Computed properties of WGeSi2O8 (P3)

WGeSi2O8 was built from SnGeSi2O8 (P3; itself made from SiO2 by substitution) by replacing Sn by W.

How was it computed?
VASP relaxed the cell in r2SCAN, with PBE PAW potentials (O, Si, Ge_d, W_sv), a 520 eV cutoff, Gaussian smearing of 0.1 eV. A copy was also relaxed with PBE (VASP) and the machine-learned potential MACE-MPA-0.

Computing times, on virtual CPUs of a shared server
Method | k-points | One run
r2SCAN (VASP) | 7×7×4 | not given
r2SCAN (GPAW) | 7×7×4 | 26 min on 8 CPUs
PBE (VASP) | 7×7×4 | not given
MACE-MPA-0 | n/a | under 1 s on 1 CPU
One run is the wall time to compute the 12-atom cell from scratch, at fixed geometry with those k-points, plus any analysis of its bands, orbitals and charges, which differs between methods.

A machine-learned potential finds that this structure, once disturbed, distorts and gains at least 10 meV per atom. The density of states is a broadened average over interpolated bands, and can be 20% or more from the value at the Fermi level itself. The orbitals' densities at the program's own Fermi level add up to more than the r2SCAN density of states. Two such values in three are over 10% too low, and some by half.

Where are the atoms?
The crystal is trigonal (P3). Its primitive cell in extended XYZ format, in Å:
12
Lattice="-2.5818 4.4719 0 -2.5818 -4.4719 0 0 0 9.3024" pbc="T T T"
O -1.072 1.239 9.258
O -1.919 3.098 4.795
O -4.305 1.261 4.795
O -3.119 2.924 9.258
O -1.521 0.113 4.795
O 0 0 6.968
O -2.582 1.491 2.103
O -3.554 0.309 9.258
Si 0 0 5.364
Si -2.582 1.491 0.489
Ge 0 0 8.685
W -2.582 1.491 4

What does the calculation predict?
Property | Method and value
Formation energy (eV/atom) | r2SCAN gives −2.144, PBE gives −1.986
Volume per atom (Å³) | r2SCAN gives 17.90, PBE gives 18.54, MACE-MPA-0 gives 18.35
Density of states within 0.4 eV of E_F (states/eV per atom) | r2SCAN gives 0.44, PBE gives 0.47

It has no band gap in r2SCAN, and the states at the Fermi level are mainly W d.

What is known of its stability?
At 0 K, MACE-MPA-0 finds it unstable, with imaginary vibration at the zone centre (down to 58i cm⁻¹).